Relaxed structures: Ti2InN

In Ti2InN, one In atom in 8 was replaced by Zn or Pb. All runs used one cell of 32 atoms, in which the atoms and the lattice relaxed.

Zn substituting for In in Ti2InN (P63/mmc), 1 in 8, relaxed in PBEsol (Quantum ESPRESSO):
{"group": "P-6m2", "cell": {"a": 6.089, "c": 13.808}, "sites": [["In", "1c", "1/3", "2/3", 0], ["In", "3j", 0.3335, 0.1667, 0], ["In", "3k", 0.0009, 0.5005, 0.5], ["N", "2i", "2/3", "1/3", 0.2527], ["N", "6n", 0.1667, 0.3333, 0.2513], ["Ti", "2g", 0, 0, 0.1717], ["Ti", "2h", "1/3", "2/3", 0.33], ["Ti", "6n", 0.3303, 0.1651, 0.3313], ["Ti", "6n", 0.5004, 0.0008, 0.1719], ["Zn", "1b", 0, 0, 0.5]]}

Pb substituting for In in Ti2InN (P63/mmc), 1 in 8, relaxed in PBEsol (Quantum ESPRESSO):
{"group": "P-6m2", "cell": {"a": 6.12, "c": 13.876}, "sites": [["In", "1c", "1/3", "2/3", 0], ["In", "3j", 0.3333, 0.1667, 0], ["In", "3k", 0.0004, 0.5002, 0.5], ["N", "2i", "2/3", "1/3", 0.2492], ["N", "6n", 0.1665, 0.333, 0.2497], ["Pb", "1b", 0, 0, 0.5], ["Ti", "2g", 0, 0, 0.1707], ["Ti", "2h", "1/3", "2/3", 0.3294], ["Ti", "6n", 0.0003, 0.5002, 0.1707], ["Ti", "6n", 0.3349, 0.1675, 0.3293]]}
